Relaxed structures: MnAu2Ag6

Films of MnAu2Ag6 were cut with (001) or (100) faces. Each has the bulk's composition, and bare surfaces. Indices refer to the conventional cell of the ordered crystal (C2/m). The in-plane lattice was held at the bulk's, and all atoms relaxed.

MnAu2Ag6 (C2/m), spin-polarized, relaxed in r2SCAN:
{"group": "C2/m", "cell": {"a": 12.583, "b": 4.006, "c": 6.471, "beta": 108.83}, "sites": [["Ag", "4i", 0.1108, 0, 0.6664], ["Ag", "4i", 0.1677, 0.5, 0.0015], ["Ag", "4i", 0.2229, 0, 0.3339], ["Au", "4i", 0.0528, 0.5, 0.3201], ["Mn", "2a", 0, 0, 0]]}

MnAu2Ag6 (C2/m), spin-polarized, relaxed in r2SCAN+rVV10:
{"group": "C2/m", "cell": {"a": 12.488, "b": 3.985, "c": 6.428, "beta": 108.78}, "sites": [["Ag", "4i", 0.111, 0, 0.6668], ["Ag", "4i", 0.1675, 0.5, 0.0016], ["Ag", "4i", 0.2229, 0, 0.3337], ["Au", "4i", 0.053, 0.5, 0.3212], ["Mn", "2a", 0, 0, 0]]}

The (001) surface of MnAu2Ag6 (C2/m), 12.1 Å film, spin-polarized, relaxed in r2SCAN:
18
Lattice="6.6031 0.0173 0 -1.2256 3.8145 0 0 0 23.0766" pbc="T T F"
Ag 0.026 0.008 6.459
Ag 3.949 1.269 6.454
Au 1.375 2.546 6.577
Mn 1.986 0.638 8.488
Ag 5.954 1.913 8.474
Ag 3.4 3.196 8.46
Au 1.38 2.547 10.431
Ag 3.973 1.277 10.518
Ag 5.358 3.826 10.523
Ag 1.979 0.636 12.559
Ag 5.972 1.919 12.553
Au 3.347 3.179 12.645
Mn 3.966 1.274 14.589
Ag 1.327 2.53 14.616
Ag 5.375 3.831 14.603
Au 3.351 3.181 16.5
Ag 2.003 0.644 16.623
Ag 5.927 1.904 16.618

The (001) surface of MnAu2Ag6 (C2/m), 12.1 Å film, spin-polarized, relaxed in r2SCAN+rVV10:
18
Lattice="6.5539 0.0127 0 -1.2191 3.7943 0 0 0 23.0766" pbc="T T F"
Ag 0.021 0.007 6.479
Ag 3.923 1.26 6.474
Au 1.363 2.531 6.594
Mn 1.971 0.633 8.502
Ag 5.911 1.899 8.491
Ag 3.37 3.176 8.478
Au 1.368 2.532 10.443
Ag 3.944 1.267 10.521
Ag 5.315 3.801 10.529
Ag 5.926 1.904 12.548
Ag 1.962 0.63 12.555
Au 3.32 3.16 12.633
Mn 3.936 1.265 14.575
Ag 1.317 2.516 14.599
Ag 5.33 3.805 14.585
Au 3.324 3.161 16.483
Ag 1.984 0.637 16.602
Ag 5.886 1.891 16.598

The (100) surface of MnAu2Ag6 (C2/m), 11.7 Å film, spin-polarized, relaxed in r2SCAN:
18
Lattice="4.0066 0 0 0 6.4707 0 0 0 24.0553" pbc="T T F"
Ag 2.003 3.24 6.582
Ag 0 1.347 7.109
Ag 2.003 5.9 7.702
Au 0 3.938 8.42
Mn 2.003 2.003 9.069
Au 0 0.131 9.693
Ag 2.003 4.599 10.38
Ag 0 2.669 11.033
Ag 2.003 0.745 11.7
Ag 0 5.275 12.355
Ag 2.003 3.351 13.023
Ag 0 1.42 13.675
Au 2.003 5.889 14.362
Mn 0 4.017 14.987
Au 2.003 2.082 15.636
Ag 0 0.119 16.354
Ag 2.003 4.673 16.946
Ag 0 2.779 17.473

The (100) surface of MnAu2Ag6 (C2/m), 11.7 Å film, spin-polarized, relaxed in PBEsol:
18
Lattice="3.9692 0 0 0 6.3841 0 0 0 24.0553" pbc="T T F"
Ag 1.985 3.204 6.67
Ag 0 1.341 7.203
Ag 1.985 5.834 7.78
Au 0 3.894 8.477
Mn 1.985 1.977 9.114
Au 0 0.123 9.735
Ag 1.985 4.534 10.409
Ag 0 2.631 11.038
Ag 1.985 0.738 11.699
Ag 0 5.2 12.356
Ag 1.985 3.308 13.017
Ag 0 1.405 13.646
Au 1.985 5.816 14.321
Mn 0 3.962 14.942
Au 1.985 2.045 15.578
Ag 0 0.105 16.275
Ag 1.985 4.597 16.853
Ag 0 2.735 17.385

The (100) surface of MnAu2Ag6 (C2/m), 11.7 Å film, spin-polarized, relaxed in r2SCAN+rVV10:
18
Lattice="3.9854 0 0 0 6.4274 0 0 0 24.0553" pbc="T T F"
Ag 1.993 3.22 6.605
Ag 0 1.332 7.133
Ag 1.993 5.859 7.725
Au 0 3.911 8.441
Mn 1.993 1.989 9.085
Au 0 0.125 9.709
Ag 1.993 4.568 10.393
Ag 0 2.651 11.038
Ag 1.993 0.74 11.702
Ag 0 5.239 12.354
Ag 1.993 3.328 13.017
Ag 0 1.411 13.662
Au 1.993 5.854 14.346
Mn 0 3.99 14.97
Au 1.993 2.068 15.614
Ag 0 0.121 16.33
Ag 1.993 4.647 16.922
Ag 0 2.759 17.451
